Relaxed structures: RuFeCTe

In a sheet of RuFeCTe, every Te atom was replaced by S or Se. Each began in the structure of RuFeCTe, and the atoms and the in-plane lattice relaxed within its symmetry.

A sheet of RuFeCTe, spin-polarized, relaxed in PBEsol (Quantum ESPRESSO):
8
Lattice="5.2073 0 0 0 2.9252 0 0 0 18.7655" pbc="T T F"
Te 3.732 0 6.474
Ru 0.043 1.463 8.311
Fe 2.653 1.463 8.385
C 1.383 0 8.845
C 3.987 1.463 9.92
Fe 0.049 0 10.38
Ru 2.647 0 10.454
Te 1.128 1.463 12.291

A sheet of RuFeCS, spin-polarized, relaxed in PBEsol (Quantum ESPRESSO):
8
Lattice="5.2096 0 0 0 2.7759 0 0 0 18.4007" pbc="T T F"
S 3.647 0 6.76
Ru 0.038 1.388 8.019
Fe 2.726 1.388 8.212
C 1.403 0 8.703
C 4.008 1.388 9.698
Fe 0.121 0 10.189
Ru 2.643 0 10.382
S 1.042 1.388 11.641

A sheet of RuFeCSe, spin-polarized, relaxed in PBEsol (Quantum ESPRESSO):
8
Lattice="5.2279 0 0 0 2.8127 0 0 0 18.5586" pbc="T T F"
Se 3.711 0 6.608
Ru 0.034 1.406 8.166
Fe 2.698 1.406 8.266
C 1.398 0 8.765
C 4.012 1.406 9.794
Fe 0.084 0 10.293
Ru 2.648 0 10.393
Se 1.097 1.406 11.951

A sheet of RuFeCSe, held on the lattice of RuFeCTe, spin-polarized, relaxed in PBEsol (Quantum ESPRESSO):
8
Lattice="5.2073 0 0 0 2.9251 0 0 0 18.7655" pbc="T T F"
Se 3.704 0 6.767
Ru 0.043 1.463 8.3
Fe 2.681 1.463 8.366
C 1.383 0 8.851
C 3.987 1.463 9.915
Fe 0.077 0 10.399
Ru 2.647 0 10.466
Se 1.1 1.463 11.998
